Crystal record: TaV2MoCN3 (P3m1)

TaV2MoCN3 was derived from TaMo3CN3 (P3m1; itself made from MoN by substitution) by replacing 66.7% of the Mo by W in an ordered pattern, then replacing W by V.

How was it computed?
Our DFT code relaxed the cell in PBE, with our DFT code's soft PAW datasets, plane waves to 420 eV, Gaussian smearing of 0.1 eV. A copy was also relaxed with the machine-learned potential SevenNet-l3i5.

Computing times, on virtual CPUs of a shared Intel Xeon (Granite Rapids) server
Method | k-points | One run
PBE (our DFT code) | 15×15×3 | 77 s on 1 CPU
r2SCAN (VASP) | 15×15×3 | not given
HSE03 (our DFT code) | 8×8×2 | 2.6 min on 1 CPU
SevenNet-l3i5 | n/a | 1.9 s on 1 CPU
One run is the wall time to compute the 8-atom cell from scratch, at fixed geometry with those k-points, plus any analysis of its bands, orbitals and charges, which differs between methods.

The density of states is a broadened average over interpolated bands, and can be 20% or more from the value at the Fermi level itself. The formation energy's elemental references include diamond-cubic C.

Where are the atoms?
The crystal is trigonal (P3m1). Its primitive cell in POSCAR format:
TaV2MoCN3
1.0
2.8489 0 0
-1.4245 2.4672 0
0 0 11.0907
C N V Mo Ta
1 3 2 1 1
Direct
0 0 0.8646
0.6667 0.3333 0.3685
0 0 0.6278
0.6667 0.3333 0.1368
0.3333 0.6667 0.254
0.3333 0.6667 0.7476
0.3333 0.6667 0.5003
0.3333 0.6667 0.0003

What does the calculation predict?
Method | Formation energy (eV/atom) | Volume per atom (Å³) | Bulk modulus (GPa) | Density of states at E_F (states/eV per atom)
PBE | −0.681 | 9.74 | n/a | 0.28
SevenNet-l3i5 | −0.659 | 9.91 | 307 | n/a

It has no band gap in PBE, and the states at the Fermi level are mainly V d, Mo d and Ta d.

What is known of its stability?
At 0 K, SevenNet-l3i5 finds it unstable, with imaginary vibration in a supercell of 32 atoms (down to 109i cm⁻¹).